Monoclinic Hf2Ta6Si3Ge from first principles

Hf2Ta6Si3Ge was derived from HfTa3Si2 (Fmm2) by replacing 25% of the Si by Ge in an ordered pattern.

Structure relaxed by r2SCAN in the program VASP. Relaxed separately: the machine-learned potential SevenNet-0.

Computing times, on virtual CPUs of a shared Intel Xeon server
Method | k-points | One run
r2SCAN (VASP) | 6×5×5 | not given
r2SCAN (GPAW) | 6×5×5 | 3.6 min on 8 CPUs
r2SCAN-L (VASP) | 6×5×5 | not given
SevenNet-0 | n/a | under 1 s on 1 CPU
One run is the wall time to compute the 12-atom cell from scratch, at fixed geometry with those k-points, plus any analysis of its bands, orbitals and charges, which differs between methods.

The density of states is a broadened average over interpolated bands, and can be 20% or more from the value at the Fermi level itself.

Monoclinic, C2 (No. 5), with a = 8.915 Å, b = 8.800 Å, c = 5.113 Å, β = 90.0°
Ge 2b (0, 0.843, 1/2)
Si 2a (0, 0.342, 0), 2a (0, 0.843, 0), 2b (0, 0.343, 1/2)
Hf 4c (0.248, 0.249, 0.249)
Ta 4c (0.246, 0.426, 0.753), 4c (0.089, 0.095, 0.752), 4c (0.090, 0.589, 0.247)

Property | r2SCAN | SevenNet-0
Formation energy (eV/atom) | −0.584 | −0.574
Volume per atom (Å³) | 16.71 | 17.03
Bulk modulus (GPa) | n/a | 192
Density of states within 0.4 eV of E_F (states/eV per atom) | 0.52 | n/a

It has no band gap in r2SCAN, and the states at the Fermi level are mainly Ta d.

At 0 K, SevenNet-0 finds no imaginary vibration in a supercell of 24 atoms.